Relaxed structures: CoNiCuAl2

Shear strain was applied to CoNiCuAl2 between [0001] and [1-100]. The strain is the decrease of the right angle between them, in hundredths of a radian. Indices refer to the conventional cell of the ordered crystal (P3m1). Only the atoms relaxed in the strained cells.

CoNiCuAl2 (P3m1), relaxed in vdW-DF-cx (VASP):
{"group": "P3m1", "cell": {"a": 3.93, "c": 4.861}, "sites": [["Al", "1a", 0, 0, 0.1713], ["Al", "1c", "2/3", "1/3", 0.5734], ["Co", "1b", "1/3", "2/3", 0.343], ["Cu", "1b", "1/3", "2/3", 0.8405], ["Ni", "1c", "2/3", "1/3", 0.0718]]}

CoNiCuAl2 (P3m1), relaxed in HISS (our DFT code):
{"group": "P3m1", "cell": {"a": 3.897, "c": 4.867}, "sites": [["Al", "1a", 0, 0, 0.1858], ["Al", "1c", "2/3", "1/3", 0.5623], ["Co", "1b", "1/3", "2/3", 0.3437], ["Cu", "1b", "1/3", "2/3", 0.8409], ["Ni", "1c", "2/3", "1/3", 0.0673]]}

CoNiCuAl2 (P3m1), relaxed in HSE06 (our DFT code):
{"group": "P3m1", "cell": {"a": 3.919, "c": 4.876}, "sites": [["Al", "1a", 0, 0, 0.1831], ["Al", "1c", "2/3", "1/3", 0.565], ["Co", "1b", "1/3", "2/3", 0.3429], ["Cu", "1b", "1/3", "2/3", 0.8404], ["Ni", "1c", "2/3", "1/3", 0.0686]]}

CoNiCuAl2 (P3m1), +1.5% shear strain between [0001] and [1-100], relaxed in r2SCAN (our DFT code):
{"group": "Cm", "cell": {"a": 6.801, "b": 3.926, "c": 4.852, "beta": 90.86}, "sites": [["Al", "2a", 0.3341, 0, 0.572], ["Al", "2a", 0.4997, 0.5, 0.1741], ["Co", "2a", 0.1672, 0.5, 0.3422], ["Cu", "2a", 0.1662, 0.5, 0.8405], ["Ni", "2a", 0.3327, 0, 0.0712]]}

CoNiCuAl2 (P3m1), +1.5% shear strain between [0001] and [1-100], relaxed in PBEsol (our DFT code):
{"group": "Cm", "cell": {"a": 6.79, "b": 3.92, "c": 4.842, "beta": 90.86}, "sites": [["Al", "2a", 0.3341, 0, 0.575], ["Al", "2a", 0.4998, 0.5, 0.1683], ["Co", "2a", 0.1672, 0.5, 0.3422], ["Cu", "2a", 0.1662, 0.5, 0.8406], ["Ni", "2a", 0.3328, 0, 0.0739]]}

CoNiCuAl2 (P3m1), +1.5% shear strain between [0001] and [1-100], relaxed in vdW-DF-cx (VASP):
{"group": "Cm", "cell": {"a": 6.807, "b": 3.93, "c": 4.861, "beta": 90.86}, "sites": [["Al", "2a", 0.3342, 0, 0.5734], ["Al", "2a", 0.4998, 0.5, 0.1713], ["Co", "2a", 0.1672, 0.5, 0.343], ["Cu", "2a", 0.1662, 0.5, 0.8405], ["Ni", "2a", 0.3327, 0, 0.0718]]}

CoNiCuAl2 (P3m1), +1.5% shear strain between [0001] and [1-100], relaxed in r2SCAN-L (VASP):
{"group": "Cm", "cell": {"a": 6.816, "b": 3.935, "c": 4.876, "beta": 90.86}, "sites": [["Al", "2a", 0.3342, 0, 0.569], ["Al", "2a", 0.4998, 0.5, 0.1798], ["Co", "2a", 0.1673, 0.5, 0.3433], ["Cu", "2a", 0.1659, 0.5, 0.8399], ["Ni", "2a", 0.3328, 0, 0.068]]}

CoNiCuAl2 (P3m1), +1.5% shear strain between [0001] and [1-100], relaxed in HISS (our DFT code):
{"group": "Cm", "cell": {"a": 6.751, "b": 3.897, "c": 4.867, "beta": 90.86}, "sites": [["Al", "2a", 0.3345, 0, 0.5623], ["Al", "2a", 0.4997, 0.5, 0.1858], ["Co", "2a", 0.1673, 0.5, 0.3437], ["Cu", "2a", 0.1658, 0.5, 0.8409], ["Ni", "2a", 0.3326, 0, 0.0673]]}

CoNiCuAl2 (P3m1), +1.5% shear strain between [0001] and [1-100], relaxed in HSE06 (our DFT code):
{"group": "Cm", "cell": {"a": 6.787, "b": 3.919, "c": 4.877, "beta": 90.86}, "sites": [["Al", "2a", 0.3344, 0, 0.565], ["Al", "2a", 0.4997, 0.5, 0.1831], ["Co", "2a", 0.1673, 0.5, 0.3429], ["Cu", "2a", 0.1659, 0.5, 0.8404], ["Ni", "2a", 0.3327, 0, 0.0686]]}

CoNiCuAl2 (P3m1), +3% shear strain between [0001] and [1-100], relaxed in r2SCAN (our DFT code):
{"group": "Cm", "cell": {"a": 6.801, "b": 3.926, "c": 4.853, "beta": 91.72}, "sites": [["Al", "2a", 0.3348, 0, 0.5721], ["Al", "2a", 0.4995, 0.5, 0.1741], ["Co", "2a", 0.1677, 0.5, 0.3422], ["Cu", "2a", 0.1658, 0.5, 0.8403], ["Ni", "2a", 0.3322, 0, 0.0713]]}

CoNiCuAl2 (P3m1), +3% shear strain between [0001] and [1-100], relaxed in PBEsol (our DFT code):
{"group": "Cm", "cell": {"a": 6.79, "b": 3.92, "c": 4.843, "beta": 91.72}, "sites": [["Al", "2a", 0.3347, 0, 0.5751], ["Al", "2a", 0.4996, 0.5, 0.1683], ["Co", "2a", 0.1677, 0.5, 0.3422], ["Cu", "2a", 0.1658, 0.5, 0.8405], ["Ni", "2a", 0.3322, 0, 0.0739]]}

CoNiCuAl2 (P3m1), +3% shear strain between [0001] and [1-100], relaxed in vdW-DF-cx (VASP):
{"group": "Cm", "cell": {"a": 6.808, "b": 3.93, "c": 4.862, "beta": 91.72}, "sites": [["Al", "2a", 0.3348, 0, 0.5735], ["Al", "2a", 0.4995, 0.5, 0.1713], ["Co", "2a", 0.1678, 0.5, 0.3429], ["Cu", "2a", 0.1658, 0.5, 0.8404], ["Ni", "2a", 0.3321, 0, 0.072]]}

CoNiCuAl2 (P3m1), +3% shear strain between [0001] and [1-100], relaxed in r2SCAN-L (VASP):
{"group": "Cm", "cell": {"a": 6.816, "b": 3.935, "c": 4.877, "beta": 91.72}, "sites": [["Al", "2a", 0.3349, 0, 0.569], ["Al", "2a", 0.4996, 0.5, 0.18], ["Co", "2a", 0.1679, 0.5, 0.3432], ["Cu", "2a", 0.1653, 0.5, 0.8397], ["Ni", "2a", 0.3323, 0, 0.068]]}

CoNiCuAl2 (P3m1), +3% shear strain between [0001] and [1-100], relaxed in HISS (our DFT code):
{"group": "Cm", "cell": {"a": 6.751, "b": 3.897, "c": 4.868, "beta": 91.72}, "sites": [["Al", "2a", 0.3356, 0, 0.5623], ["Al", "2a", 0.4994, 0.5, 0.1858], ["Co", "2a", 0.1679, 0.5, 0.3437], ["Cu", "2a", 0.1651, 0.5, 0.8409], ["Ni", "2a", 0.3319, 0, 0.0673]]}

CoNiCuAl2 (P3m1), +3% shear strain between [0001] and [1-100], relaxed in HSE06 (our DFT code):
{"group": "Cm", "cell": {"a": 6.788, "b": 3.919, "c": 4.877, "beta": 91.72}, "sites": [["Al", "2a", 0.3354, 0, 0.5651], ["Al", "2a", 0.4994, 0.5, 0.183], ["Co", "2a", 0.1679, 0.5, 0.343], ["Cu", "2a", 0.1653, 0.5, 0.8403], ["Ni", "2a", 0.332, 0, 0.0686]]}

CoNiCuAl2 (P3m1), +4.5% shear strain between [0001] and [1-100], relaxed in r2SCAN (our DFT code):
{"group": "Cm", "cell": {"a": 6.802, "b": 3.926, "c": 4.853, "beta": 92.58}, "sites": [["Al", "2a", 0.3354, 0, 0.5722], ["Al", "2a", 0.4992, 0.5, 0.1742], ["Co", "2a", 0.1682, 0.5, 0.342], ["Cu", "2a", 0.1656, 0.5, 0.8401], ["Ni", "2a", 0.3316, 0, 0.0715]]}

CoNiCuAl2 (P3m1), +4.5% shear strain between [0001] and [1-100], relaxed in PBEsol (our DFT code):
{"group": "Cm", "cell": {"a": 6.791, "b": 3.92, "c": 4.844, "beta": 92.58}, "sites": [["Al", "2a", 0.3351, 0, 0.5753], ["Al", "2a", 0.4994, 0.5, 0.1682], ["Co", "2a", 0.1683, 0.5, 0.3421], ["Cu", "2a", 0.1656, 0.5, 0.8403], ["Ni", "2a", 0.3316, 0, 0.0741]]}

CoNiCuAl2 (P3m1), +4.5% shear strain between [0001] and [1-100], relaxed in vdW-DF-cx (VASP):
{"group": "Cm", "cell": {"a": 6.809, "b": 3.93, "c": 4.862, "beta": 92.58}, "sites": [["Al", "2a", 0.3354, 0, 0.5737], ["Al", "2a", 0.4993, 0.5, 0.1712], ["Co", "2a", 0.1683, 0.5, 0.3428], ["Cu", "2a", 0.1655, 0.5, 0.8401], ["Ni", "2a", 0.3315, 0, 0.0721]]}

CoNiCuAl2 (P3m1), +4.5% shear strain between [0001] and [1-100], relaxed in r2SCAN-L (VASP):
{"group": "Cm", "cell": {"a": 6.817, "b": 3.935, "c": 4.877, "beta": 92.58}, "sites": [["Al", "2a", 0.3354, 0, 0.5692], ["Al", "2a", 0.4995, 0.5, 0.18], ["Co", "2a", 0.1685, 0.5, 0.3431], ["Cu", "2a", 0.1649, 0.5, 0.8395], ["Ni", "2a", 0.3317, 0, 0.0682]]}

CoNiCuAl2 (P3m1), +4.5% shear strain between [0001] and [1-100], relaxed in HISS (our DFT code):
{"group": "Cm", "cell": {"a": 6.752, "b": 3.897, "c": 4.868, "beta": 92.58}, "sites": [["Al", "2a", 0.3365, 0, 0.5624], ["Al", "2a", 0.4991, 0.5, 0.1858], ["Co", "2a", 0.1686, 0.5, 0.3437], ["Cu", "2a", 0.1645, 0.5, 0.8408], ["Ni", "2a", 0.3313, 0, 0.0673]]}

CoNiCuAl2 (P3m1), +4.5% shear strain between [0001] and [1-100], relaxed in HSE06 (our DFT code):
{"group": "Cm", "cell": {"a": 6.789, "b": 3.919, "c": 4.878, "beta": 92.58}, "sites": [["Al", "2a", 0.3362, 0, 0.5652], ["Al", "2a", 0.4992, 0.5, 0.183], ["Co", "2a", 0.1685, 0.5, 0.3429], ["Cu", "2a", 0.1648, 0.5, 0.8402], ["Ni", "2a", 0.3314, 0, 0.0687]]}
